Crystal record: Sb4Te4SeS (P2/m)

This crystal was modelled from Bi2Te2Se (R-3m) by replacing 50% of the Se by S in an ordered pattern, then replacing Bi by Sb.

r2SCAN+D3(BJ): meta-GGA DFT (our DFT code), gave the structure
HSE06+D3(BJ): hybrid DFT (our DFT code), relaxed for itself
rVV10: plane-wave DFT (our DFT code), relaxed for itself

Computing times, on virtual CPUs of a shared AMD EPYC server
Method | k-points | One run
r2SCAN+D3(BJ) (our DFT code) | 6×3×3 | 82 s on 1 CPU
r2SCAN+D3(BJ) (VASP) | 6×3×3 | not given
rVV10 (our DFT code) | 6×3×3 | 72 s on 1 CPU
r2SCAN+rVV10 (our DFT code) | 6×3×3 | 49 s on 2 CPUs
TASK (GPAW) | 6×3×3 | not given
HISS (our DFT code) | 3×2×2 | 92 s on 1 CPU
HSE06+D3(BJ) (our DFT code) | 4×2×2 | 1.7 min on 1 CPU
One run is the wall time to compute the 10-atom cell from scratch, at fixed geometry with those k-points, plus any analysis of its bands, orbitals and charges, which differs between methods. Semilocal runs correct the energies, forces and stresses of HSE06+D3(BJ) (our DFT code) for a coarse k-mesh, and a single run's time leaves them out.

Spin-orbit coupling is left out of the properties listed below, though the crystal holds Sb and Te. The formation energy's elemental references include the S8 molecule. HSE06+D3(BJ) (our DFT code): In tests on layered crystals, this functional made a layer's own lattice about 1% too small, and put the layers about 3% too close. The HSE06+D3(BJ) k-mesh is coarse, which can put its gap about 0.05 eV off.

The crystal is monoclinic (P2/m). Its primitive cell in fractional coordinates:
a, b, c = 4.171, 7.23, 10.357 Å; α, β, γ = 103.52°, 90°, 90°
S 0 0 0
Se 0.5 0.5 0
Te 0 0.2172 0.6608
Te 0.5 0.7182 0.6525
Te 0 0.7828 0.3392
Te 0.5 0.2818 0.3475
Sb 0.5 0.8951 0.1677
Sb 0 0.3889 0.1744
Sb 0.5 0.1049 0.8323
Sb 0 0.6111 0.8256

Property | Method and value
Band gap (eV) | r2SCAN+D3(BJ) gives 0.24, HSE06+D3(BJ) gives 0.15, rVV10 gives 0.00
Formation energy (eV/atom) | r2SCAN+D3(BJ) gives −0.203, HSE06+D3(BJ) gives −0.203, rVV10 gives −0.200
Volume per atom (Å³) | r2SCAN+D3(BJ) gives 30.37, HSE06+D3(BJ) gives 28.19, rVV10 gives 31.58
Bulk modulus (GPa) | rVV10 gives 36
Shear modulus (GPa) | rVV10 gives 21
Debye temperature from elasticity (K) | rVV10 gives 196

The r2SCAN+D3(BJ) gap is so narrow that the bands may be crossed or inverted. TASK in the program GPAW disagrees on the band gap, giving 0.59 eV. The hybrid HISS in our DFT code disagrees on the band gap, giving 0.55 eV.

At 0 K, r2SCAN+D3(BJ) finds no imaginary vibration at the zone centre.